Cubic AgNiSn from first principles

AgNiSn was built from AgAuSn (F-43m) by replacing Au by Ni.

Method
The geometry is from r2SCAN (VASP, 450 eV cutoff) under symmetry constraints. Single-point runs followed with the hybrid M06-SX (VASP) and RPA@r2SCAN (VASP). Values from PBEsol (VASP) follow a separate relaxation.

Computing times, on virtual CPUs of a shared Intel Xeon server
Method | k-points | One run
r2SCAN (VASP) | 11×11×11 | not given
PBEsol (VASP) | 11×11×11 | not given
rSCAN (GPAW) | 11×11×11 | 3.1 min on 2 CPUs
M06-SX (VASP) | 10×10×10 | not given
RPA@r2SCAN (VASP) | n/a | not given
PBEsol+DMFT (w2dynamics) | 18×18×18 | not given
One run is the wall time to compute the 3-atom cell from scratch, at fixed geometry with those k-points, plus any analysis of its bands, orbitals and charges, which differs between methods. M06-SX (VASP) takes its exact exchange from every second k-point along each axis. The RPA's time for a cell covers about twenty starts of its program, on the primitive cell and several k-meshes, which count as one run. DMFT's k-points and times are for primitive cells, which can have fewer atoms, and one run covers its bands and all the iterations of its loop.

The properties listed below are for a state with no moment on Ni. The RPA's numerical error is about 5 meV per atom in a crystal with a clear gap and 15 in one without, or at times three times that, so it doesn't resolve smaller differences. Its formation energies count from magnetic elements whose own energies can be 0.1 to 0.2 eV per atom off. The Fermi velocity is from interpolated bands, which at times puts it 10 to 20% too low. M06-SX tends to make a metal's bands too wide and its moments too large, so a GGA is often nearer to measurement. M06-SX is a screened hybrid meta-GGA of the Minnesota family, meant for both molecules and solids. The density of states is a broadened average over interpolated bands, and can be 20% or more from the value at the Fermi level itself.

Structure
Cubic, F-43m (No. 216), with a = 6.022 Å
Ag 4a (0, 0, 0)
Sn 4b (0, 0, 1/2)
Ni 4c (1/4, 1/4, 1/4)

Properties
Property | Method and value
Formation energy (eV/atom) | r2SCAN gives 0.035, PBEsol gives −0.032, RPA@r2SCAN gives 0.026
Volume per atom (Å³) | r2SCAN gives 18.20, PBEsol gives 17.78
Bulk modulus (GPa) | r2SCAN gives 106, PBEsol gives 112
Density of states at E_F (states/eV per atom) | r2SCAN gives 0.51, M06-SX gives 0.36, PBEsol gives 0.52
Shear modulus (GPa) | r2SCAN gives 26, PBEsol gives 27
Debye temperature from elasticity (K) | r2SCAN gives 222, PBEsol gives 225
Highest phonon at Γ (cm⁻¹) | PBEsol gives 215
Mean Fermi velocity (10⁵ m/s) | r2SCAN gives 8.6, M06-SX gives 12.4, PBEsol gives 8.3

It has no band gap in r2SCAN. It has none in M06-SX either. Dynamical mean-field theory (PBEsol+DMFT in w2dynamics; U = 8.5 eV and J = 0.93 eV on Ni d) describes the paramagnet at 600 K. Such results depend on U and J. The paramagnet is a Fermi liquid. It has a mass enhancement of 1.2 and no large unscreened d moment.

Stability
At 0 K, PBEsol finds no imaginary vibration at the zone centre. In r2SCAN it is unstable against its elements.